Relaxed structures: Ni4GeSi3

Films of Ni4GeSi3 were cut with (010) or (100) faces. Each has the bulk's composition, and bare surfaces. Indices refer to the conventional cell of the ordered crystal (Pmn21). The in-plane lattice was held at the bulk's, and all atoms relaxed.

Ni4GeSi3 (Pmn21), relaxed in PBEsol:
{"group": "Pmn2_1", "cell": {"a": 3.339, "b": 10.396, "c": 5.593}, "sites": [["Ge", "2a", 0, 0.2833, 0.0876], ["Ni", "2a", 0, 0.1196, 0.8059], ["Ni", "2a", 0, 0.3718, 0.6846], ["Ni", "2a", 0, 0.6164, 0.8198], ["Ni", "2a", 0, 0.8757, 0.6906], ["Si", "2a", 0, 0.0344, 0.4152], ["Si", "2a", 0, 0.5342, 0.415], ["Si", "2a", 0, 0.7845, 0.0812]]}

The (010) surface of Ni4GeSi3 (Pmn21), 10.4 Å film, relaxed in r2SCAN:
16
Lattice="5.6417 0 0 0 3.3387 0 0 0 22.6816" pbc="T T F"
Si 2.369 0 6.6
Ni 4.471 0 7.445
Ni 1.094 1.669 7.442
Si 3.292 1.669 8.321
Ge 0.463 0 9.077
Ni 3.868 0 10.034
Ni 1.822 1.669 10.108
Si 5.188 1.669 10.972
Si 2.367 0 11.709
Ni 4.643 0 12.573
Ni 1.047 1.669 12.648
Ge 3.283 1.669 13.605
Si 0.471 0 14.361
Ni 3.915 0 15.24
Ni 1.65 1.669 15.236
Si 5.189 1.669 16.082

The (010) surface of Ni4GeSi3 (Pmn21), 10.4 Å film, relaxed in PBEsol:
16
Lattice="5.5932 0 0 0 3.3393 0 0 0 22.6816" pbc="T T F"
Si 2.33 0 6.604
Ni 4.452 0 7.436
Ni 1.054 1.67 7.443
Si 3.276 1.67 8.331
Ge 0.482 0 9.081
Ni 3.826 0 10.02
Ni 1.819 1.67 10.125
Si 5.133 1.67 10.969
Si 2.336 0 11.712
Ni 4.616 0 12.556
Ni 1.03 1.67 12.662
Ge 3.278 1.67 13.601
Si 0.48 0 14.351
Ni 3.85 0 15.238
Ni 1.656 1.67 15.246
Si 5.127 1.67 16.078

The (100) surface of Ni4GeSi3 (Pmn21), 8.3 Å film, relaxed in r2SCAN:
40
Lattice="10.4029 0 0 0 5.6417 0 0 0 19.6787" pbc="T T F"
Ge 7.42 3.27 6.363
Ni 4.013 1.766 6.62
Si 2.238 3.141 6.649
Si 4.851 5.287 6.582
Si 10.009 5.291 6.635
Ni 1.314 1.081 6.672
Ni 6.577 1.064 6.676
Ni 9.15 1.73 6.717
Si 5.576 2.37 8.144
Ni 6.435 4.567 8.142
Si 8.127 0.426 8.182
Ge 2.951 0.46 8.172
Si 0.331 2.383 8.177
Ni 3.901 3.882 8.163
Ni 9.079 3.921 8.173
Ni 1.252 4.527 8.187
Ni 6.523 1.04 9.839
Ni 1.287 1.093 9.839
Ni 9.146 1.707 9.839
Ni 3.999 1.787 9.839
Si 2.264 3.259 9.839
Ge 7.438 3.284 9.839
Si 4.874 5.158 9.839
Si 10.037 5.176 9.839
Si 8.127 0.426 11.497
Ge 2.951 0.46 11.507
Si 0.331 2.383 11.502
Si 5.576 2.37 11.535
Ni 3.901 3.882 11.515
Ni 9.079 3.921 11.506
Ni 1.252 4.527 11.492
Ni 6.435 4.567 11.537
Ni 1.314 1.081 13.007
Ni 6.577 1.064 13.003
Ni 9.15 1.73 12.962
Si 2.238 3.141 13.03
Si 10.009 5.291 13.044
Ni 4.013 1.766 13.058
Si 4.851 5.287 13.096
Ge 7.42 3.27 13.316

The (100) surface of Ni4GeSi3 (Pmn21), 8.3 Å film, relaxed in PBEsol:
40
Lattice="10.3963 0 0 0 5.5932 0 0 0 19.6787" pbc="T T F"
Ge 7.409 3.273 6.354
Ni 6.578 1.045 6.638
Ni 1.318 1.062 6.649
Ni 4.018 1.76 6.591
Si 2.234 3.138 6.638
Si 4.842 5.213 6.561
Si 9.996 5.221 6.62
Ni 9.147 1.725 6.689
Si 5.574 2.326 8.138
Ni 6.423 4.537 8.148
Si 8.118 0.443 8.177
Ge 2.952 0.479 8.169
Si 0.328 2.343 8.177
Ni 3.894 3.84 8.167
Ni 9.065 3.876 8.176
Ni 1.247 4.498 8.194
Ni 6.53 1.023 9.839
Ni 1.296 1.068 9.839
Ni 9.148 1.704 9.839
Ni 4.013 1.782 9.839
Si 2.268 3.239 9.839
Ge 7.434 3.268 9.839
Si 4.87 5.105 9.839
Si 10.03 5.119 9.839
Si 8.118 0.443 11.501
Ge 2.952 0.479 11.51
Si 0.328 2.343 11.502
Si 5.574 2.326 11.541
Ni 3.894 3.84 11.512
Ni 9.065 3.876 11.503
Ni 1.247 4.498 11.485
Ni 6.423 4.537 11.531
Ni 6.578 1.045 13.041
Ni 1.318 1.062 13.03
Ni 9.147 1.725 12.989
Si 2.234 3.138 13.04
Ni 4.018 1.76 13.087
Si 4.842 5.213 13.118
Si 9.996 5.221 13.059
Ge 7.409 3.273 13.324
